Relaxed structures: Mo3ReS8

In Mo3ReS8 at 1.5 GPa, every Mo atom was replaced by Hf, Ta or W. Each began in the structure of Mo3ReS8, and the atoms and the lattice relaxed at 1.5 GPa within its symmetry.

Hf3ReS8 (P-6m2), at 1.5 GPa, relaxed in PBE+D3(BJ):
{"group": "P-6m2", "cell": {"a": 3.417, "c": 23.36}, "sites": [["Hf", "1a", 0, 0, 0], ["Hf", "2h", "1/3", "2/3", 0.254], ["Re", "1b", 0, 0, 0.5], ["S", "2g", 0, 0, 0.1869], ["S", "2g", 0, 0, 0.3226], ["S", "2h", "1/3", "2/3", 0.0678], ["S", "2h", "1/3", "2/3", 0.4397]]}

Ta3ReS8 (P-6m2), at 1.5 GPa, spin-polarized, relaxed in PBE+D3(BJ):
{"group": "P-6m2", "cell": {"a": 3.267, "c": 23.265}, "sites": [["Re", "1b", 0, 0, 0.5], ["S", "2g", 0, 0, 0.1863], ["S", "2g", 0, 0, 0.3214], ["S", "2h", "1/3", "2/3", 0.0676], ["S", "2h", "1/3", "2/3", 0.4367], ["Ta", "1a", 0, 0, 0], ["Ta", "2h", "1/3", "2/3", 0.2533]]}
